Relaxed structures: PdPt6

In PdPt6, a fraction x of the Pt atoms was replaced by Fe. Every composition used one cell of 7 atoms with 6 of these sites, and the atoms and the lattice relaxed.

PdPt6 (C2/m), relaxed in PBEsol (VASP):
{"group": "C2/m", "cell": {"a": 9.181, "b": 2.764, "c": 8.28, "beta": 95.71}, "sites": [["Pd", "2a", 0, 0, 0], ["Pt", "4i", 0.0707, 0.5, 0.2859], ["Pt", "4i", 0.1435, 0, 0.5736], ["Pt", "4i", 0.2153, 0.5, 0.8584]]}

PdFe6 (C2/m), spin-polarized, relaxed in PBEsol (VASP):
{"group": "C2/m", "cell": {"a": 9.084, "b": 2.854, "c": 6.428, "beta": 98.26}, "sites": [["Fe", "4i", 0.0711, 0.5, 0.699], ["Fe", "4i", 0.1452, 0, 0.4256], ["Fe", "4i", 0.225, 0.5, 0.151], ["Pd", "2a", 0, 0, 0]]}
